Crystal record: BaSrCuGe (R3m)

The starting structure is a calculated one from the Alexandria database (agm005190365).

Method
r2SCAN: meta-GGA DFT (our DFT code), gave the structure
HSE06: hybrid DFT (our DFT code), at the r2SCAN geometry
PBEsol: plane-wave DFT (our DFT code), relaxed for itself
PET-OMAD-S: machine-learned potential, relaxed for itself

Computing times, on virtual CPUs of a shared AMD EPYC server
Method | k-points | One run
r2SCAN (our DFT code) | 10×10×10 | 1.9 min on 1 CPU
r2SCAN (VASP) | 10×10×10 | not given
PBEsol (our DFT code) | 10×10×10 | 70 s on 1 CPU
r2SCAN+rVV10 (our DFT code) | 10×10×10 | 70 s on 1 CPU
HSE06 (our DFT code) | 10×10×10 | 72 s on 12 CPUs
PET-OMAD-S | n/a | under 1 s on 1 CPU
One run is the wall time to compute the 4-atom cell from scratch, at fixed geometry with those k-points, plus any analysis of its bands, orbitals and charges, which differs between methods.

The Fermi velocity is from interpolated bands, which at times puts it 10 to 20% too low. HSE06 tends to make a metal's bands too wide and its moments too large, so a GGA is often nearer to measurement. The density of states is a broadened average over interpolated bands, and can be 20% or more from the value at the Fermi level itself.

Structure
The crystal is trigonal (R3m). Its primitive cell in POSCAR format:
BaSrCuGe
1.0
2.1956 3.8029 0
-2.1956 3.8029 0
0 -2.5353 8.5216
Cu Ge Sr Ba
1 1 1 1
Direct
0.2452 0.2452 0.7356
0.5799 0.5799 0.7397
0.8353 0.8353 0.5059
0.9974 0.9974 0.9922

Properties
Property | Method and value
Formation energy (eV/atom) | r2SCAN gives −0.409, PBEsol gives −0.363, PET-OMAD-S gives −0.378
Volume per atom (Å³) | r2SCAN gives 35.58, PBEsol gives 33.74, PET-OMAD-S gives 34.39
Bulk modulus (GPa) | PBEsol gives 18
Density of states at E_F (states/eV per atom) | r2SCAN gives 0.67, HSE06 gives 0.56, PBEsol gives 0.82
Shear modulus (GPa) | PBEsol gives 8
Highest phonon at Γ (cm⁻¹) | PBEsol gives 182, PET-OMAD-S gives 187
Mean Fermi velocity (10⁵ m/s) | r2SCAN gives 3.1, HSE06 gives 3.6, PBEsol gives 2.6

It has no band gap in r2SCAN. It has none in HSE06 either.

Stability
At 0 K, PBEsol finds no imaginary vibration at the zone centre, though PET-OMAD-S finds almost no stiffness against one strain.